Computed properties of Ti2PtZn (P4mm)

The starting structure is that of TiCu (P4/nmm), with Cu replaced by equal parts of Pt and Zn in one ordered arrangement.

How was it computed?
Structure relaxed by PBE in the program Quantum ESPRESSO. Relaxed separately: the machine-learned potential MACE-MPA-0.

Computing times, on virtual CPUs of a shared server
Method | k-points | One run
PBE (Quantum ESPRESSO) | 11×11×6 | 37 s on 6 CPUs
MACE-MPA-0 | n/a | under 1 s on 1 CPU
One run is the wall time to compute the 4-atom cell from scratch, at fixed geometry with those k-points, plus any analysis of its bands, orbitals and charges, which differs between methods.

The density of states is a broadened average over interpolated bands, and can be 20% or more from the value at the Fermi level itself. The Fermi velocity is from interpolated bands, which at times puts it 10 to 20% too low.

Where are the atoms?
The crystal is tetragonal (P4mm). Its primitive cell in POSCAR format:
Ti2PtZn
1.0
3.2319 0 0
0 3.2319 0
0 0 6.0476
Ti Zn Pt
2 1 1
Direct
0 0 0.3598
0.5 0.5 0.6348
0 0 0.881
0.5 0.5 0.1244

What does the calculation predict?
Property | PBE | MACE-MPA-0
Formation energy (eV/atom) | −0.541 | −0.521
Volume per atom (Å³) | 15.79 | 15.49
Bulk modulus (GPa) | n/a | 135
Density of states at E_F (states/eV per atom) | 0.62 | n/a
Mean Fermi velocity (10⁵ m/s) | 3.2 | n/a

It has no band gap in PBE, and the states at the Fermi level are mainly Ti d.

What is known of its stability?
At 0 K, MACE-MPA-0 finds no imaginary vibration in a supercell of 16 atoms.